Relaxed structures: Cu2HgSnS2Se2

In Cu2HgSnS2Se2, a fraction x of the Se atoms was replaced by Te. Every composition used one cell of 8 atoms with 2 of these sites, and the atoms and the lattice relaxed.

Cu2HgSnS2Se2 (Fmm2), relaxed in HISS:
{"group": "Fmm2", "cell": {"a": 8.049, "b": 8.114, "c": 11.21}, "sites": [["Cu", "8b", 0.25, 0.25, 0], ["Hg", "4a", 0, 0, 0.2325], ["S", "8d", 0.2371, 0, 0.6021], ["Se", "8c", 0, 0.2423, 0.8745], ["Sn", "4a", 0, 0, 0.7343]]}

Cu2HgSnS2TeSe (Cm), relaxed in HISS:
{"group": "Cm", "cell": {"a": 8.283, "b": 8.162, "c": 7.029, "beta": 125.54}, "sites": [["Cu", "4b", 0.2561, 0.2634, 0.0088], ["Hg", "2a", 0.2341, 0, 0.459], ["S", "4b", 0.1013, 0.2635, 0.2026], ["Se", "2a", 0.126, 0.5, 0.7407], ["Sn", "2a", 0.2224, 0.5, 0.4599], ["Te", "2a", 0.1227, 0, 0.7577]]}
